Relaxed structures from a DFT study of Al on Nb's site in LiNbO3 (R3c)

They can include metastable forms and reference structures, such as a clean host or a free molecule. Learned potentials proposed many of the starting structures, and made any amorphous part.

A periodic cell (AlLi16Nb15O48, net moment 2 μB), relaxed in HSE06:
80
Lattice="-5.1376 -8.8986 0 -10.2753 0 0 -5.1376 -2.9662 -9.2559" pbc="T T T"
Li -12.867 -7.415 -9.242
Nb -10.27 -5.948 -8.552
Nb -18.019 -10.382 -8.529
Nb -12.823 -10.391 -8.52
Nb -15.395 -5.866 -8.516
O -14.488 -10.618 -7.666
O -12.223 -8.858 -7.663
O -17.353 -8.847 -7.669
O -14.404 -7.214 -7.66
O -9.273 -7.236 -7.656
O -11.914 -6.164 -7.685
O -6.771 -6.123 -7.681
O -9.678 -4.409 -7.67
O -11.882 -2.795 -7.653
O -9.355 -10.607 -7.649
O -14.827 -4.365 -7.581
O -6.684 -2.76 -7.603
Li -15.399 -8.882 -6.966
Li -12.828 -4.532 -7.029
Li -7.783 -4.414 -7.004
Li -10.265 -8.901 -6.905
Al -5.158 -2.842 -6.463
Nb -12.852 -7.413 -6.23
Nb -7.664 -7.415 -6.247
Nb -10.299 -2.94 -6.24
O -16.051 -10.321 -5.364
O -13.848 -8.728 -5.359
O -16.322 -7.618 -5.356
O -11.218 -7.641 -5.362
O -13.469 -5.868 -5.369
O -8.248 -5.825 -5.39
O -11.376 -4.233 -5.373
O -8.68 -3.2 -5.355
O -10.806 -10.366 -5.333
O -8.676 -8.665 -5.337
O -6.039 -4.148 -5.322
O -13.849 -3.04 -5.333
Li -7.583 -1.562 -4.704
Li -7.715 -10.321 -4.608
Li -10.261 -6.025 -4.568
Li -15.353 -5.871 -4.605
Nb -10.308 -9 -3.978
Nb -15.394 -8.906 -3.91
Nb -12.811 -4.477 -3.897
Nb -7.77 -4.474 -3.901
O -9.691 -7.4 -3.063
O -4.224 -4.657 -3.083
O -7.081 -2.948 -3.063
O -11.928 -9.147 -3.045
O -6.761 -9.128 -3.042
O -14.775 -7.377 -3.034
O -11.867 -5.784 -3.019
O -6.718 -5.761 -3.044
O -9.379 -4.683 -3.046
O -12.204 -2.955 -3.018
O -9.287 -1.32 -3.024
O -4.102 -1.319 -3.019
Li -5.139 -2.975 -2.375
Li -12.847 -7.456 -2.285
Li -7.743 -7.443 -2.329
Li -10.29 -2.978 -2.242
Nb -10.275 -5.989 -1.581
Nb -5.149 -5.937 -1.61
Nb -7.704 -1.479 -1.617
Nb -2.572 -1.49 -1.6
O -13.481 -8.862 -0.725
O -8.317 -8.877 -0.699
O -11.293 -7.273 -0.702
O -6.143 -7.244 -0.721
O -13.792 -6.154 -0.723
O -8.635 -6.177 -0.719
O -10.879 -4.448 -0.72
O -5.771 -4.417 -0.734
O -8.716 -2.774 -0.709
O -3.565 -2.801 -0.714
O -11.197 -1.702 -0.717
O -6.079 -1.707 -0.731
Li -15.417 -8.892 -0.029
Li -12.804 -4.452 -0.005
Li -5.141 -0.01 0

A periodic cell (AlLi16Nb15O48, charge +4), relaxed in DD-RSH-CAM:
80
Lattice="-5.1376 -8.8986 0 -10.2753 0 0 -5.1376 -2.9662 -9.2559" pbc="T T T"
Li -12.781 -7.434 -9.219
Li -7.688 -7.37 -9.164
O -9.716 -9.748 -8.865
Nb -17.617 -10.485 -8.735
Nb -15.418 -5.979 -8.551
Nb -10.279 -5.968 -8.546
Nb -12.912 -10.439 -8.432
O -17.463 -8.994 -7.662
O -9.261 -7.224 -7.651
O -11.904 -6.222 -7.681
O -6.765 -6.221 -7.693
O -14.886 -4.384 -7.666
O -9.712 -4.422 -7.665
O -14.51 -10.643 -7.604
O -12.258 -8.9 -7.602
O -14.403 -7.205 -7.607
O -6.751 -2.811 -7.564
O -11.929 -2.884 -7.549
Li -12.941 -4.594 -7.173
Li -7.828 -4.587 -7.111
Li -15.419 -8.877 -6.886
Li -10.342 -8.832 -6.899
Al -5.454 -3.3 -6.464
Nb -7.721 -7.453 -6.24
Nb -12.842 -7.445 -6.232
Nb -10.364 -3.009 -6.215
O -4.147 -2.319 -5.792
O -10.521 -10.477 -5.47
O -16.353 -7.693 -5.383
O -8.341 -5.924 -5.374
O -13.43 -5.819 -5.35
O -16.037 -10.403 -5.337
O -13.873 -8.683 -5.324
O -8.715 -8.658 -5.284
O -11.236 -7.717 -5.338
O -6.189 -4.386 -5.296
O -8.697 -3.227 -5.297
O -11.313 -4.312 -5.237
Li -15.38 -5.991 -5.06
Li -7.785 -10.355 -4.744
Li -10.149 -6.072 -4.73
Li -13.045 -10.342 -4.529
Nb -7.661 -4.381 -4.122
Nb -15.439 -8.886 -3.91
Nb -10.247 -8.947 -3.914
Nb -12.684 -4.651 -3.847
O -11.907 -9.261 -3.135
O -12.293 -3.011 -3.085
O -6.765 -9.153 -3.041
O -14.814 -7.373 -3.011
O -9.699 -7.428 -2.991
O -6.804 -5.847 -2.972
O -9.35 -4.755 -3.026
O -4.218 -4.665 -3.041
O -7.125 -2.999 -3.029
O -9.269 -1.276 -3.031
O -4.104 -1.293 -2.986
O -11.895 -5.882 -2.842
Li -12.895 -7.643 -2.541
Li -7.833 -7.594 -2.477
Li -10.261 -2.924 -2.394
Li -5.114 -2.853 -2.359
Nb -5.283 -5.747 -1.968
Nb -10.034 -5.845 -1.659
Nb -7.682 -1.555 -1.613
Nb -2.535 -1.542 -1.624
O -5.745 -4.443 -0.764
O -11.174 -1.833 -0.795
O -6.063 -1.746 -0.751
O -13.393 -8.864 -0.72
O -8.13 -8.841 -0.708
O -8.505 -6.216 -0.702
O -10.838 -4.52 -0.662
O -8.689 -2.786 -0.69
O -3.568 -2.756 -0.696
O -11.104 -7.336 -0.616
O -13.927 -6.223 -0.522
O -5.629 -7.248 -0.412
Li -10.176 -0.252 -0.223
Li -4.925 -0.192 -0.174

A periodic cell (AlLi16Nb15O48, charge +3, net moment 1 μB), relaxed in DD-RSH-CAM:
80
Lattice="-5.1376 -8.8986 0 -10.2753 0 0 -5.1376 -2.9662 -9.2559" pbc="T T T"
Li -12.792 -7.37 -9.219
Li -7.804 -7.392 -9.238
Li -10.176 -3.04 -9.242
Nb -17.683 -10.321 -8.815
Nb -15.453 -6.021 -8.567
Nb -10.302 -5.917 -8.56
Nb -12.861 -10.386 -8.485
O -17.44 -8.897 -7.651
O -9.266 -7.193 -7.667
O -11.913 -6.231 -7.657
O -14.784 -4.476 -7.719
O -11.884 -2.769 -7.701
O -14.495 -10.607 -7.642
O -12.209 -8.92 -7.564
O -14.418 -7.249 -7.64
O -6.773 -6.165 -7.631
O -9.75 -4.407 -7.645
O -6.773 -2.835 -7.607
Li -12.793 -4.543 -7.165
O -9.461 -10.744 -7.069
Li -15.447 -8.888 -6.9
Li -10.321 -8.626 -6.944
Li -7.937 -4.502 -6.941
Al -5.471 -3.497 -6.664
Nb -12.895 -7.415 -6.205
Nb -7.75 -7.397 -6.229
Nb -10.367 -2.91 -6.228
O -3.491 -2.118 -6.091
O -6.268 -4.326 -5.363
O -11.463 -4.191 -5.364
O -3.999 -3.095 -5.419
O -16.076 -10.305 -5.327
O -13.905 -8.694 -5.322
O -8.852 -8.662 -5.328
O -11.257 -7.721 -5.302
O -16.424 -7.645 -5.325
O -13.464 -5.877 -5.323
O -8.395 -5.908 -5.341
O -8.785 -3.217 -5.316
Li -10.279 -5.798 -4.814
Li -5.143 -5.915 -4.613
Li -8.03 -1.498 -4.481
Li -7.628 -10.12 -4.418
Nb -7.593 -4.428 -4.001
Nb -15.446 -8.836 -3.906
Nb -10.213 -8.702 -3.787
Nb -12.792 -4.546 -3.824
O -11.877 -9.131 -3.079
O -12.292 -2.923 -3.074
O -7.126 -2.883 -3.085
O -4.146 -1.255 -3.093
O -6.779 -9.107 -3.002
O -14.823 -7.347 -3.019
O -11.816 -5.796 -2.968
O -6.718 -5.711 -2.993
O -4.193 -4.687 -3.036
O -9.354 -4.645 -3.011
O -9.291 -1.238 -3.018
O -9.552 -7.31 -2.891
Li -12.893 -7.475 -2.5
Li -5.125 -2.948 -2.378
Li -10.31 -2.835 -2.429
Li -7.61 -7.426 -2.236
Nb -10.077 -5.729 -1.654
Nb -5.164 -5.92 -1.573
Nb -7.713 -1.495 -1.598
Nb -2.604 -1.486 -1.582
O -11.252 -1.75 -0.75
O -8.314 -8.855 -0.698
O -13.456 -8.836 -0.721
O -11.155 -7.225 -0.704
O -6.144 -7.231 -0.684
O -10.946 -4.418 -0.679
O -5.768 -4.412 -0.708
O -8.721 -2.77 -0.727
O -3.624 -2.767 -0.721
O -6.105 -1.712 -0.713
O -13.822 -6.198 -0.646
O -8.605 -6.088 -0.637
Li -15.424 -8.975 -0.405

A periodic cell (AlLi16Nb15O48, charge +2), relaxed in DD-RSH-CAM:
80
Lattice="-5.1376 -8.8986 0 -10.2753 0 0 -5.1376 -2.9662 -9.2559" pbc="T T T"
Li -12.813 -7.38 -9.219
Li -7.805 -7.397 -9.246
Li -10.212 -3.001 -9.24
Nb -17.731 -10.338 -8.773
Nb -15.46 -6.012 -8.554
Nb -12.818 -10.396 -8.486
Nb -10.301 -5.918 -8.542
O -11.758 -2.784 -7.792
O -14.425 -7.261 -7.652
O -9.279 -7.224 -7.671
O -14.796 -4.493 -7.708
O -14.449 -10.614 -7.636
O -17.438 -8.907 -7.642
O -12.194 -8.898 -7.595
O -11.916 -6.199 -7.647
O -6.79 -6.181 -7.637
O -9.694 -4.436 -7.636
O -6.671 -2.778 -7.586
O -9.324 -10.788 -7.055
Li -12.811 -4.471 -7.11
Li -10.24 -8.78 -6.962
Li -15.436 -8.895 -6.908
Li -7.834 -4.466 -6.936
Al -5.319 -3.399 -6.59
Nb -12.888 -7.426 -6.214
Nb -7.77 -7.39 -6.226
Nb -10.354 -2.909 -6.245
O -13.548 -2.242 -6.048
O -6.287 -4.305 -5.392
O -11.469 -4.179 -5.398
O -16.045 -10.3 -5.35
O -13.905 -8.701 -5.329
O -8.861 -8.644 -5.316
O -11.267 -7.737 -5.297
O -16.435 -7.642 -5.328
O -13.478 -5.914 -5.324
O -8.408 -5.904 -5.338
O -8.776 -3.21 -5.315
O -3.992 -3.191 -5.309
Li -10.313 -5.771 -4.764
Li -5.16 -5.92 -4.643
Li -7.712 -10.141 -4.526
Li -8.043 -1.496 -4.476
Nb -7.589 -4.417 -4.023
Nb -15.462 -8.842 -3.907
Nb -12.859 -4.488 -3.88
Nb -10.231 -8.707 -3.791
O -11.897 -9.126 -3.07
O -12.31 -2.905 -3.081
O -7.13 -2.879 -3.087
O -4.169 -1.239 -3.061
O -6.8 -9.109 -3.021
O -14.831 -7.355 -3.022
O -11.841 -5.734 -3.03
O -6.728 -5.713 -3.009
O -4.22 -4.697 -3.016
O -9.36 -4.647 -3.016
O -9.307 -1.246 -3.019
O -9.584 -7.31 -2.892
Li -12.877 -7.422 -2.484
Li -10.322 -2.852 -2.425
Li -5.14 -2.935 -2.388
Li -7.634 -7.413 -2.235
Nb -10.114 -5.72 -1.662
Nb -5.179 -5.91 -1.583
Nb -7.727 -1.494 -1.592
Nb -2.611 -1.484 -1.59
O -13.486 -8.857 -0.699
O -8.316 -8.858 -0.687
O -11.249 -7.184 -0.738
O -6.169 -7.238 -0.707
O -10.965 -4.396 -0.694
O -5.787 -4.416 -0.704
O -8.731 -2.778 -0.731
O -3.629 -2.771 -0.729
O -11.262 -1.741 -0.745
O -6.115 -1.718 -0.712
O -13.86 -6.198 -0.632
O -8.644 -6.092 -0.646
Li -15.44 -8.979 -0.31

A periodic cell (AlLi16Nb15O48, charge +1, net moment 1 μB), relaxed in DD-RSH-CAM:
80
Lattice="-5.1376 -8.8986 0 -10.2753 0 0 -5.1376 -2.9662 -9.2559" pbc="T T T"
Li -17.975 -7.442 -9.247
Nb -18.056 -10.404 -8.556
Nb -12.863 -10.385 -8.522
Nb -15.407 -5.971 -8.543
Nb -10.253 -5.929 -8.544
O -9.398 -10.732 -7.743
O -9.263 -7.238 -7.671
O -11.885 -6.227 -7.666
O -6.747 -6.202 -7.665
O -11.874 -2.79 -7.691
O -6.759 -2.831 -7.674
O -14.496 -10.606 -7.648
O -17.434 -8.895 -7.643
O -12.195 -8.926 -7.589
O -14.385 -7.242 -7.647
O -14.774 -4.476 -7.599
O -9.709 -4.428 -7.624
Li -10.216 -8.888 -7.134
Li -12.78 -4.549 -7.108
Li -15.442 -8.891 -6.959
Li -7.776 -4.492 -6.928
Al -5.362 -3.231 -6.684
Nb -12.827 -7.433 -6.212
Nb -7.706 -7.43 -6.236
Nb -10.351 -2.909 -6.245
O -16.07 -10.303 -5.353
O -8.36 -5.923 -5.377
O -6.274 -4.251 -5.441
O -11.5 -4.155 -5.373
O -13.861 -8.706 -5.338
O -8.734 -8.707 -5.32
O -11.219 -7.748 -5.315
O -16.369 -7.635 -5.336
O -13.423 -5.874 -5.345
O -8.79 -3.197 -5.312
O -4.202 -2.576 -5.296
O -5.256 -1.819 -5.277
Li -5.146 -5.827 -4.736
Li -10.159 -5.847 -4.615
Li -7.636 -10.25 -4.488
Li -7.958 -1.507 -4.493
Nb -7.604 -4.445 -4.025
Nb -15.406 -8.849 -3.906
Nb -10.177 -8.807 -3.837
Nb -12.747 -4.568 -3.832
O -11.841 -9.193 -3.107
O -6.658 -5.731 -3.063
O -9.31 -4.742 -3.064
O -4.177 -4.66 -3.096
O -7.105 -2.919 -3.07
O -9.265 -1.279 -3.051
O -6.741 -9.127 -3.013
O -14.77 -7.376 -3.012
O -11.797 -5.828 -2.993
O -12.25 -2.958 -3.049
O -4.084 -1.257 -2.98
O -9.564 -7.373 -2.945
Li -10.219 -2.988 -2.415
Li -5.106 -2.959 -2.358
Li -12.802 -7.48 -2.255
Li -7.613 -7.398 -2.295
Nb -10.184 -5.892 -1.557
Nb -5.142 -5.911 -1.62
Nb -7.678 -1.518 -1.621
Nb -2.553 -1.481 -1.56
O -13.413 -8.851 -0.798
O -8.31 -8.859 -0.699
O -11.241 -7.181 -0.725
O -6.153 -7.197 -0.734
O -13.797 -6.158 -0.723
O -10.874 -4.387 -0.716
O -5.736 -4.397 -0.743
O -8.687 -2.772 -0.708
O -3.557 -2.777 -0.688
O -11.198 -1.702 -0.702
O -6.073 -1.719 -0.716
O -8.596 -6.125 -0.643
Li -15.38 -8.861 -0.214
Li -10.316 -8.863 -0.032
Li -7.653 -4.415 -0.005

A periodic cell (AlLi16Nb15O48), relaxed in DD-RSH-CAM:
80
Lattice="-5.1376 -8.8986 0 -10.2753 0 0 -5.1376 -2.9662 -9.2559" pbc="T T T"
Li -17.944 -7.431 -9.247
Li -12.814 -7.396 -9.244
Nb -18.026 -10.368 -8.582
Nb -12.831 -10.398 -8.511
Nb -15.401 -5.917 -8.53
Nb -10.252 -5.942 -8.538
O -9.36 -10.658 -7.813
O -14.479 -10.611 -7.653
O -17.393 -8.858 -7.665
O -9.273 -7.25 -7.661
O -11.887 -6.199 -7.66
O -6.75 -6.173 -7.676
O -11.849 -2.774 -7.717
O -12.218 -8.89 -7.623
O -14.387 -7.213 -7.649
O -14.808 -4.423 -7.578
O -9.701 -4.434 -7.628
O -6.708 -2.772 -7.601
Li -12.799 -4.505 -7.087
Li -10.208 -8.976 -7.019
Li -15.423 -8.88 -6.961
Li -7.735 -4.461 -6.899
Al -5.302 -3.147 -6.528
Nb -10.349 -2.909 -6.258
Nb -12.837 -7.432 -6.219
Nb -7.7 -7.424 -6.242
O -16.067 -10.298 -5.376
O -13.869 -8.705 -5.351
O -13.439 -5.877 -5.35
O -8.367 -5.917 -5.38
O -6.278 -4.276 -5.399
O -11.528 -4.125 -5.394
O -8.687 -8.684 -5.316
O -11.229 -7.768 -5.339
O -16.357 -7.618 -5.34
O -8.791 -3.205 -5.313
O -4.041 -2.617 -5.323
O -5.251 -1.764 -5.271
Li -5.145 -5.84 -4.722
Li -7.728 -10.345 -4.64
Li -10.151 -5.917 -4.555
Li -7.941 -1.523 -4.486
Nb -7.603 -4.462 -4.027
Nb -15.427 -8.865 -3.908
Nb -10.203 -8.91 -3.892
Nb -12.797 -4.529 -3.856
O -11.869 -9.224 -3.12
O -9.338 -4.768 -3.068
O -4.21 -4.675 -3.081
O -9.274 -1.291 -3.063
O -6.754 -9.132 -3.013
O -14.788 -7.388 -3.017
O -9.629 -7.422 -3
O -11.833 -5.788 -3.025
O -6.684 -5.753 -3.044
O -12.247 -2.961 -3.022
O -7.135 -2.947 -3.049
O -4.09 -1.27 -2.94
Li -10.222 -3.011 -2.392
Li -5.118 -2.961 -2.447
Li -12.797 -7.463 -2.263
Li -7.66 -7.416 -2.301
Nb -10.186 -5.888 -1.588
Nb -5.146 -5.917 -1.615
Nb -7.679 -1.51 -1.621
Nb -2.549 -1.491 -1.564
O -13.412 -8.849 -0.808
O -11.258 -7.192 -0.766
O -13.78 -6.138 -0.758
O -8.29 -8.87 -0.679
O -6.146 -7.21 -0.717
O -8.61 -6.153 -0.672
O -10.852 -4.394 -0.715
O -5.745 -4.411 -0.729
O -8.694 -2.757 -0.694
O -3.543 -2.782 -0.675
O -11.186 -1.694 -0.693
O -6.075 -1.725 -0.72
Li -15.354 -8.85 -0.097
Li -10.313 -8.851 -0.038

A periodic cell (AlLi16Nb15O48, charge -1, net moment 1 μB), relaxed in DD-RSH-CAM:
80
Lattice="-5.1376 -8.8986 0 -10.2753 0 0 -5.1376 -2.9662 -9.2559" pbc="T T T"
Li -5.152 -2.958 -9.192
Nb -18.027 -10.393 -8.523
Nb -12.814 -10.425 -8.531
Nb -15.408 -5.921 -8.53
Nb -10.277 -5.905 -8.535
O -14.459 -10.623 -7.667
O -17.388 -8.871 -7.654
O -12.213 -8.88 -7.68
O -14.394 -7.229 -7.664
O -9.262 -7.222 -7.68
O -6.753 -6.185 -7.658
O -9.642 -4.419 -7.654
O -11.82 -2.768 -7.686
O -9.316 -10.676 -7.586
O -11.879 -6.173 -7.647
O -14.848 -4.42 -7.612
O -6.644 -2.749 -7.624
Li -10.218 -8.863 -7.07
Li -15.429 -8.918 -6.972
Li -12.884 -4.391 -6.897
Li -7.603 -4.417 -6.884
Al -5.11 -3.116 -6.374
Nb -12.856 -7.451 -6.241
Nb -7.721 -7.416 -6.228
Nb -10.276 -2.952 -6.236
O -16.052 -10.345 -5.356
O -13.872 -8.739 -5.369
O -8.745 -8.731 -5.375
O -11.225 -7.783 -5.375
O -8.335 -5.916 -5.357
O -11.294 -4.246 -5.381
O -10.927 -10.525 -5.301
O -16.376 -7.651 -5.341
O -13.437 -5.97 -5.328
O -6.197 -4.248 -5.347
O -13.838 -3.311 -5.343
O -8.679 -3.174 -5.328
Li -2.67 -1.551 -4.756
Li -5.156 -5.869 -4.683
Li -7.759 -1.498 -4.63
Li -10.274 -5.8 -4.54
Nb -12.914 -4.363 -3.992
Nb -7.579 -4.417 -3.989
Nb -15.428 -8.885 -3.908
Nb -10.253 -8.855 -3.896
O -11.795 -5.686 -3.081
O -9.278 -4.695 -3.058
O -4.142 -1.299 -3.052
O -11.882 -9.119 -3.024
O -6.756 -9.107 -3.012
O -14.788 -7.393 -3.031
O -9.63 -7.387 -3.027
O -6.67 -5.743 -3.03
O -4.184 -4.698 -3.005
O -12.242 -2.899 -3.047
O -7.075 -2.909 -3.021
O -9.265 -1.289 -3.041
Li -10.237 -3.006 -2.397
Li -7.712 -7.358 -2.27
Li -12.787 -7.325 -2.338
Li -5.128 -2.959 -2.313
Nb -10.281 -5.866 -1.64
Nb -5.148 -5.924 -1.607
Nb -7.708 -1.465 -1.601
Nb -2.558 -1.483 -1.609
O -11.305 -7.169 -0.757
O -13.465 -8.863 -0.705
O -8.317 -8.866 -0.717
O -6.154 -7.229 -0.724
O -13.821 -6.17 -0.685
O -8.672 -6.165 -0.722
O -10.885 -4.367 -0.725
O -5.754 -4.414 -0.72
O -3.586 -2.766 -0.737
O -8.713 -2.748 -0.705
O -11.237 -1.697 -0.692
O -6.091 -1.703 -0.704
Li -10.296 -8.816 -0.021
Li -12.835 -4.454 -0.008
Li -7.72 -4.493 -0.041

A periodic cell (AlLi16Nb15O48, charge -2), relaxed in DD-RSH-CAM:
80
Lattice="-5.1376 -8.8986 0 -10.2753 0 0 -5.1376 -2.9662 -9.2559" pbc="T T T"
Li -5.141 -2.963 -9.148
Nb -18.011 -10.389 -8.531
Nb -12.822 -10.397 -8.532
Nb -15.405 -5.901 -8.531
Nb -10.273 -5.931 -8.52
O -14.465 -10.616 -7.669
O -17.368 -8.863 -7.667
O -12.243 -8.844 -7.684
O -14.406 -7.222 -7.664
O -6.77 -6.186 -7.689
O -11.898 -6.139 -7.65
O -11.812 -2.77 -7.683
O -9.292 -10.675 -7.599
O -9.291 -7.235 -7.646
O -14.875 -4.411 -7.601
O -9.64 -4.428 -7.647
O -6.658 -2.707 -7.603
Li -15.412 -8.901 -6.991
Li -10.299 -9.022 -6.907
Li -12.93 -4.373 -6.909
Li -7.58 -4.418 -6.915
Al -5.138 -2.965 -6.274
Nb -12.851 -7.415 -6.231
Nb -7.705 -7.419 -6.231
Nb -10.274 -2.96 -6.23
O -16.043 -10.341 -5.355
O -13.852 -8.724 -5.356
O -11.237 -7.648 -5.36
O -8.31 -5.903 -5.369
O -11.285 -4.248 -5.368
O -10.806 -10.334 -5.332
O -8.674 -8.709 -5.335
O -16.351 -7.633 -5.347
O -13.482 -5.931 -5.336
O -6.199 -4.191 -5.334
O -13.824 -3.271 -5.331
O -8.676 -3.156 -5.326
Li -12.767 -10.402 -4.72
Li -5.157 -5.85 -4.714
Li -12.904 -1.537 -4.713
Li -10.272 -5.931 -4.58
Nb -10.314 -9.011 -3.984
Nb -12.923 -4.357 -3.987
Nb -7.588 -4.42 -3.986
Nb -15.412 -8.897 -3.908
O -9.698 -7.409 -3.078
O -11.84 -5.691 -3.074
O -9.284 -4.705 -3.08
O -11.927 -9.148 -3.035
O -6.755 -9.108 -3.021
O -14.781 -7.4 -3.017
O -6.667 -5.753 -3.035
O -4.198 -4.684 -2.998
O -12.234 -2.898 -3.037
O -7.089 -2.925 -2.992
O -9.293 -1.298 -3.017
O -4.129 -1.298 -2.994
Li -12.788 -7.36 -2.356
Li -7.781 -7.392 -2.359
Li -10.255 -3.046 -2.36
Li -5.135 -2.968 -2.328
Nb -10.279 -5.932 -1.695
Nb -5.15 -5.933 -1.601
Nb -7.706 -1.471 -1.601
Nb -2.564 -1.488 -1.6
O -11.313 -7.203 -0.76
O -8.662 -6.198 -0.754
O -10.854 -4.402 -0.761
O -13.471 -8.868 -0.699
O -8.313 -8.879 -0.696
O -6.139 -7.233 -0.705
O -13.813 -6.163 -0.691
O -5.759 -4.418 -0.714
O -8.71 -2.758 -0.696
O -3.574 -2.778 -0.715
O -11.226 -1.699 -0.696
O -6.091 -1.703 -0.707
Li -10.292 -8.838 -0.041
Li -12.784 -4.464 -0.043
Li -7.748 -4.489 -0.044

A periodic cell (AlLi16Nb15O48, net moment 2 μB), relaxed in DD-RSH-CAM:
80
Lattice="-5.1376 -8.8986 0 -10.2753 0 0 -5.1376 -2.9662 -9.2559" pbc="T T T"
Li -10.283 -2.978 -9.253
Li -12.87 -7.421 -9.238
Nb -10.272 -5.952 -8.551
Nb -18.014 -10.382 -8.53
Nb -12.825 -10.392 -8.517
Nb -15.395 -5.867 -8.522
O -14.471 -10.635 -7.663
O -17.376 -8.851 -7.668
O -12.251 -8.855 -7.666
O -14.396 -7.19 -7.658
O -9.271 -7.216 -7.651
O -11.904 -6.173 -7.683
O -6.76 -6.146 -7.692
O -9.697 -4.412 -7.672
O -11.868 -2.774 -7.651
O -9.336 -10.63 -7.646
O -14.849 -4.367 -7.602
O -6.676 -2.738 -7.594
Li -15.398 -8.881 -6.954
Li -12.83 -4.529 -7.036
Li -7.796 -4.421 -7.03
Li -10.272 -8.909 -6.896
Al -5.159 -2.832 -6.47
Nb -12.853 -7.407 -6.227
Nb -7.664 -7.411 -6.247
Nb -10.295 -2.948 -6.236
O -16.023 -10.327 -5.362
O -13.857 -8.701 -5.356
O -16.334 -7.64 -5.362
O -11.233 -7.645 -5.36
O -13.449 -5.865 -5.368
O -8.211 -5.822 -5.39
O -11.379 -4.207 -5.367
O -8.682 -3.219 -5.36
O -10.793 -10.334 -5.349
O -8.684 -8.64 -5.331
O -6.017 -4.142 -5.32
O -13.863 -3.059 -5.334
Li -7.59 -1.558 -4.701
Li -7.71 -10.312 -4.615
Li -15.346 -5.883 -4.611
Li -10.264 -6.058 -4.544
Nb -10.313 -9.003 -3.982
Nb -15.396 -8.907 -3.91
Nb -12.811 -4.481 -3.89
Nb -7.768 -4.473 -3.9
O -9.714 -7.387 -3.063
O -4.209 -4.668 -3.083
O -7.098 -2.948 -3.068
O -11.918 -9.166 -3.048
O -6.755 -9.143 -3.048
O -14.802 -7.377 -3.036
O -11.861 -5.767 -3.015
O -6.711 -5.738 -3.037
O -9.361 -4.698 -3.045
O -12.227 -2.956 -3.018
O -9.285 -1.298 -3.021
O -4.106 -1.299 -3.024
Li -12.846 -7.455 -2.29
Li -7.757 -7.442 -2.337
Li -5.14 -2.977 -2.347
Li -10.298 -2.989 -2.239
Nb -10.274 -5.998 -1.585
Nb -5.149 -5.942 -1.607
Nb -7.705 -1.48 -1.618
Nb -2.574 -1.49 -1.603
O -13.455 -8.866 -0.724
O -8.292 -8.879 -0.699
O -11.298 -7.256 -0.698
O -6.143 -7.227 -0.71
O -13.803 -6.175 -0.724
O -8.646 -6.201 -0.719
O -10.856 -4.451 -0.732
O -5.747 -4.42 -0.732
O -8.725 -2.758 -0.714
O -3.578 -2.777 -0.717
O -11.215 -1.72 -0.721
O -6.094 -1.728 -0.733
Li -15.413 -8.896 -0.016
Li -12.791 -4.448 -0.012

A periodic cell (AlLi16Nb15O48, charge +4), relaxed in r2SCAN:
80
Lattice="-5.1376 -8.8986 0 -10.2753 0 0 -5.1376 -2.9662 -9.2559" pbc="T T T"
Li -12.787 -7.443 -9.189
Li -7.708 -7.384 -9.142
O -9.729 -9.727 -8.83
Nb -17.644 -10.495 -8.732
Nb -15.414 -5.982 -8.559
Nb -10.284 -5.97 -8.55
Nb -12.896 -10.432 -8.443
O -17.405 -8.962 -7.656
O -11.962 -6.171 -7.687
O -6.818 -6.16 -7.701
O -14.821 -4.364 -7.676
O -9.654 -4.381 -7.686
O -14.563 -10.586 -7.618
O -12.166 -8.878 -7.612
O -14.427 -7.302 -7.626
O -9.283 -7.288 -7.648
O -6.735 -2.859 -7.572
O -11.977 -2.94 -7.538
Li -12.949 -4.589 -7.125
Li -7.813 -4.552 -7.091
Li -15.434 -8.888 -6.869
Li -10.308 -8.853 -6.862
Al -5.413 -3.314 -6.468
Nb -12.841 -7.448 -6.244
Nb -7.711 -7.44 -6.243
Nb -10.363 -3.011 -6.221
O -4.072 -2.324 -5.837
O -10.522 -10.498 -5.503
O -16.292 -7.643 -5.385
O -8.411 -5.879 -5.395
O -13.492 -5.794 -5.373
O -16.11 -10.374 -5.335
O -13.855 -8.77 -5.341
O -8.682 -8.703 -5.271
O -11.187 -7.683 -5.34
O -6.149 -4.426 -5.323
O -8.635 -3.146 -5.329
O -11.281 -4.387 -5.25
Li -15.374 -5.984 -5.005
Li -7.782 -10.364 -4.71
Li -10.169 -6.068 -4.688
Li -7.869 -1.455 -4.519
Nb -7.663 -4.383 -4.132
Nb -15.435 -8.897 -3.914
Nb -10.251 -8.948 -3.918
Nb -12.706 -4.651 -3.856
O -11.964 -9.219 -3.141
O -9.395 -4.69 -3.051
O -4.271 -4.587 -3.07
O -12.224 -2.973 -3.114
O -6.805 -9.103 -3.035
O -9.657 -7.402 -2.993
O -14.745 -7.348 -3.011
O -6.848 -5.919 -3.003
O -7.038 -2.977 -3.034
O -9.28 -1.359 -3.042
O -4.117 -1.367 -2.998
O -11.932 -5.938 -2.826
Li -12.895 -7.638 -2.481
Li -7.837 -7.581 -2.427
Li -10.272 -2.941 -2.371
Li -5.121 -2.867 -2.316
Nb -5.3 -5.755 -1.977
Nb -10.052 -5.834 -1.654
Nb -7.696 -1.57 -1.616
Nb -2.532 -1.558 -1.635
O -5.819 -4.427 -0.759
O -11.119 -1.793 -0.807
O -6.019 -1.695 -0.751
O -13.468 -8.854 -0.725
O -8.175 -8.822 -0.717
O -8.458 -6.167 -0.707
O -10.951 -4.503 -0.667
O -8.68 -2.892 -0.711
O -3.561 -2.848 -0.711
O -11.095 -7.388 -0.646
O -13.9 -6.162 -0.539
O -5.638 -7.285 -0.415
Li -10.181 -0.247 -0.17
Li -4.927 -0.172 -0.144
